Relaxed structures: TiSiO4

One point defect at a time was put into TiSiO4: O vacancy; Si vacancy; Ti vacancy. The perfect cell has 24 atoms. Its lattice was held, and the atoms relaxed.

TiSiO4 (F-43m), relaxed in PBEsol+U (SIESTA):
{"group": "F-43m", "cell": {"a": 7.958}, "sites": [["O", "16e", 0.1185, 0.1185, 0.6185], ["Si", "4b", 0, 0, 0.5], ["Ti", "4d", 0.25, 0.25, 0.75]]}

A neutral O vacancy in TiSiO4 (F-43m), 24-atom cell, relaxed in PBEsol (Quantum ESPRESSO):
{"group": "R3m", "cell": {"a": 11.179, "c": 13.691}, "sites": [["O", "9b", 0.0791, 0.1581, 0.7789], ["O", "9b", 0.1685, 0.3371, 0.9659], ["O", "9b", 0.1748, 0.0874, 0.4672], ["O", "18c", 0.008, 0.2557, 0.1236], ["Si", "3a", 0, 0, 0.7282], ["Si", "9b", 0.1674, 0.3348, 0.0851], ["Ti", "3a", 0, 0, 0.5107], ["Ti", "9b", 0.0044, 0.5022, 0.499]]}

A neutral O vacancy in TiSiO4 (F-43m), 24-atom cell, relaxed in PBEsol+U (SIESTA):
{"group": "R3m", "cell": {"a": 11.254, "c": 13.784}, "sites": [["O", "9b", 0.0789, 0.1578, 0.7767], ["O", "9b", 0.1681, 0.3361, 0.9664], ["O", "9b", 0.176, 0.088, 0.4686], ["O", "18c", 0.0081, 0.2558, 0.124], ["Si", "3a", 0, 0, 0.7251], ["Si", "9b", 0.1673, 0.3347, 0.0854], ["Ti", "3a", 0, 0, 0.5118], ["Ti", "9b", 0.0055, 0.5027, 0.4989]]}

A neutral Si vacancy in TiSiO4 (F-43m), 24-atom cell, spin-polarized, relaxed in PBEsol (Quantum ESPRESSO):
{"group": "P-43m", "cell": {"a": 7.905}, "sites": [["O", "4e", 0.385, 0.385, 0.615], ["O", "12i", 0.1203, 0.1203, 0.6158], ["Si", "3d", 0, 0, 0.5], ["Ti", "4e", 0.253, 0.253, 0.747]]}

A neutral Si vacancy in TiSiO4 (F-43m), 24-atom cell, spin-polarized, relaxed in PBEsol+U (SIESTA):
{"group": "P-43m", "cell": {"a": 7.958}, "sites": [["O", "4e", 0.3875, 0.3875, 0.6125], ["O", "12i", 0.121, 0.121, 0.6143], ["Si", "3d", 0, 0, 0.5], ["Ti", "4e", 0.2546, 0.2546, 0.7454]]}

A neutral Ti vacancy in TiSiO4 (F-43m), 24-atom cell, spin-polarized, relaxed in PBEsol (Quantum ESPRESSO):
23
Lattice="-7.9048 0 0 0 0 -7.9048 0 -7.9048 0" pbc="T T T"
O -5.444 -5.419 -7.308
O -2.391 -6.535 -7.081
O -6.879 -3.101 -6.952
O -0.958 -0.951 -7.009
Ti -7.892 -2.017 -5.932
O -1.09 -2.995 -4.901
O -6.844 -1.011 -4.868
O -4.565 -7.419 -4.707
O -3.456 -4.358 -4.615
Si -2.081 -3.819 -3.911
Si -5.874 -0.111 -3.924
O -6.808 -6.884 -3.205
O -1.189 -4.982 -3.192
O -2.747 -2.82 -2.796
O -5.128 -1.035 -2.799
Ti -0.032 -5.922 -2.193
Ti -3.954 -1.945 -1.762
O -7.032 -4.719 -1.182
O -0.922 -7.09 -1.13
O -4.909 -3.108 -0.783
O -3.016 -0.818 -0.729
Si -6.038 -4.046 -0.067
Si -1.847 -7.837 -0.008
